Computed properties of Bi2Sb2Se3Te2S (Cm)

Bi2Sb2Se3Te2S was built from Bi2Sb2Se3Te3 (Cm; itself made from Bi2Te3 by substitution) by replacing 33.3% of the Te by S in an ordered pattern.

Structure relaxed by PBE+D3(BJ) in the program VASP. Also run on that structure: the hybrid HSE06 (VASP).

Computing times, on virtual CPUs of a shared server
Method | k-points | One run
PBE+D3(BJ) (VASP) | 6×4×6 | 3.3 min on 2 CPUs
HSE06 (VASP) | 3×2×3 | 2.7 min on 4 CPUs
One run is the wall time to compute the 10-atom cell from scratch, at fixed geometry with those k-points, plus any analysis of its bands, orbitals and charges, which differs between methods.

The HSE06 k-mesh misses a band edge, which was reached by a step of 0.17 eV along the PBE+D3(BJ) bands. Spin-orbit coupling is left out of the properties listed below, though the crystal holds Bi and Te. The formation energy's elemental references include the S8 molecule. A review of the runs doubts the band gap from HSE06 (VASP), as the step to a band edge, which was taken from another method's bands, may not hold here.

The crystal is monoclinic (Cm). Its primitive cell in POSCAR format:
Bi2Sb2Se3Te2S
1.0
0 4.1375 0
-0.8359 0 7.069
9.8243 -2.0688 -0.0254
Se Sb S Te Bi
3 2 1 2 2
Direct
0.1738 0.3869 0.3476
0.6813 0.8886 0.3626
0.8267 0.6196 0.6535
0.5983 0.1851 0.1966
0.1013 0.7067 0.2027
0.0068 0.9998 0.0137
0.3016 0.1002 0.6033
0.5045 0.4987 0.009
0.8966 0.2966 0.7933
0.4088 0.8179 0.8177

At 0 K, the machine-learned potential PET-MAD-S 1.6+D3(BJ) finds no imaginary vibration in a supercell of 80 atoms. Its PBE+D3(BJ) energy of mixing from Bi2Sb2Se3Te3 and Bi2Sb2Se3S3 in the Cm structure is +19 meV/atom.

Property | Method and value
Band gap (eV) | HSE06 gives 0.03
Formation energy (eV/atom) | PBE+D3(BJ) gives −0.258
Volume per atom (Å³) | PBE+D3(BJ) gives 28.73

GLLB-SC in the program GPAW has no result, as it needs a gap in the underlying bands, and they have none.